Monoclinic AgMn3O2F6 from first principles

The starting structure is that of LiV3O2F6 (P21/c), with V replaced by Mn, and Li replaced by Ag.

Method
VASP relaxed the atoms and the lattice in PBE+U, with PBE PAW potentials (O, F, Mn_pv, Ag), a 520 eV cutoff, Gaussian smearing of 0.05 eV, U = 3.9 eV on Mn d and 4×5×2 k-points along the computed cell's own vectors. r2SCAN was run once at that geometry, with no U, from the same starting spins. The spins are collinear and spin–orbit coupling is left out, so no moment has an orbital part. An atom's moment is the part within a sphere round it, so the atoms' moments needn't add up to the cell's. In a test, such moments on V to Ni lay typically 0.2 to 0.4 μB from measured ordered moments. In a test, a search of spin orders like the one below ended with antiparallel spins for three in four known antiferromagnets, and with parallel ones for seven in eight ferromagnets.

Computing times, on virtual CPUs of a shared Intel Xeon server
Method | k-points | Work | Runs | Total CPU time
PBE+U (VASP) | 4×5×2 | 1 cell of 24 atoms, relaxed | 5 | 4.2 h
r2SCAN (VASP) | 4×5×2 | 1 cell of 24 atoms, fixed geometry | 1 | 2.2 h
A total includes any relaxation, mostly from another method's geometry, and further runs for band edges, spin states, other properties or references, whose cells and meshes can differ.

The PBE+U formation energy is against the pure elements, each relaxed by the same method but with no U on Mn. It includes the fitted corrections of Wang et al. (2021) that the Materials Project uses: −0.687 eV for each O, −0.462 eV for each F and −1.668 eV for each Mn. In a test on known compounds, such values lay typically 0.05 eV per atom from measured enthalpies, and over 0.18 in one case of ten. It doesn't show whether the crystal is stable against other compounds.

Structure
The crystal is monoclinic (P21/c). Its 24-atom cell in POSCAR format:
AgMn3O2F6
1.0
5.909 0 -0.028
0 5.102 0
-1.3738 0 10.4073
O F Mn Ag
4 12 6 2
Direct
0.5044 0.3296 0.1698
0.4956 0.8296 0.3302
0.5044 0.1704 0.6698
0.4956 0.6704 0.8302
0.6621 0.8199 0.0901
0.2085 0.6415 0.0691
0.9742 0.2047 0.2019
0.0258 0.7047 0.2981
0.7915 0.1415 0.4309
0.3379 0.3199 0.4099
0.6621 0.6801 0.5901
0.2085 0.8585 0.5691
0.9742 0.2953 0.7019
0.0258 0.7953 0.7981
0.7915 0.3585 0.9309
0.3379 0.1801 0.9099
0.5 0.5 0
0.7164 0.0159 0.2529
0.2836 0.5159 0.2471
0.5 0 0.5
0.7164 0.4841 0.7529
0.2836 0.9841 0.7471
0 0 0
0 0.5 0.5

Spin moments in μB, in the same order of atoms:
PBE+U: −0.14 −0.14 −0.14 −0.14 0.00 0.00 0.00 0.00 0.00 0.00 0.00 0.00 0.00 0.00 0.00 0.00 4.12 3.96 3.96 4.12 3.96 3.96 −0.09 −0.09
r2SCAN: −0.06 −0.06 −0.06 −0.06 0.03 0.03 0.02 0.02 0.03 0.03 0.03 0.03 0.02 0.02 0.03 0.03 3.99 3.83 3.83 3.99 3.83 3.83 −0.05 −0.05

Results
Property | Method and value
Net spin moment of the 24-atom cell | PBE+U gives 24.00 μB, r2SCAN gives 24.00 μB
Formation energy | PBE+U gives −2.276 eV/atom
Volume | PBE+U gives 13.07 Å³ per atom

In PBE+U the state given has parallel spins, and a gap at the computed k-points. Its spins started with sizes of 5 μB on Mn. The crystal was first relaxed from a start with parallel spins, and two other patterns of signs were then tried at that geometry. The first state is the one given. The nearest other had antiparallel spins that don't cancel, with a net moment of 8.00 μB for this cell, and lay 55 meV per atom of Mn above it. An order that wasn't tried may lie lower. The relaxation kept the symmetry of the atoms and their starting spins. Any distortions of under 0.02 Å were then averaged out.